Relaxed structures: MnB2

One point defect at a time was put into MnB2: B vacancy; Mn vacancy; H interstitial. The perfect cell has 24 atoms. Its lattice was held, and the atoms relaxed.

A neutral H interstitial in MnB2 (P6/mmm), 24-atom cell, spin-polarized, relaxed in PBEsol (GPAW):
{"group": "P-6m2", "cell": {"a": 5.979, "c": 5.786}, "sites": [["B", "2g", 0, 0, 0.2368], ["B", "2i", "2/3", "1/3", 0.2484], ["B", "6n", 0.1678, 0.3356, 0.246], ["B", "6n", 0.5, 0, 0.2496], ["H", "1b", 0, 0, 0.5], ["Mn", "1c", "1/3", "2/3", 0], ["Mn", "1d", "1/3", "2/3", 0.5], ["Mn", "3j", 0.3364, 0.1682, 0], ["Mn", "3k", 0.3401, 0.1701, 0.5]]}
